Relaxed structures: NiMnSb

One point defect at a time was put into NiMnSb: Ni vacancy; Mn-on-Ni antisite. The perfect cell has 24 atoms. Its lattice was held, and the atoms relaxed.

A neutral Ni vacancy in NiMnSb (F-43m), 24-atom cell, spin-polarized, relaxed in PBE (VASP):
{"group": "F-43m", "cell": {"a": 11.819}, "sites": [["Mn", "16e", 0.1214, 0.1214, 0.8786], ["Mn", "16e", 0.1259, 0.1259, 0.3741], ["Ni", "4b", 0, 0, 0.5], ["Ni", "24g", 0.001, 0.25, 0.75], ["Sb", "16e", 0.1231, 0.1231, 0.1231], ["Sb", "16e", 0.125, 0.125, 0.625]]}

A neutral Mn-on-Ni antisite in NiMnSb (F-43m), 24-atom cell, spin-polarized, relaxed in PBE (VASP) (doubtful):
{"group": "F-43m", "cell": {"a": 11.819}, "sites": [["Mn", "4a", 0, 0, 0], ["Mn", "16e", 0.1246, 0.1246, 0.8754], ["Mn", "16e", 0.1249, 0.1249, 0.3751], ["Ni", "4b", 0, 0, 0.5], ["Ni", "24g", 0.0008, 0.25, 0.75], ["Sb", "16e", 0.125, 0.125, 0.625], ["Sb", "16e", 0.1264, 0.1264, 0.1264]]}
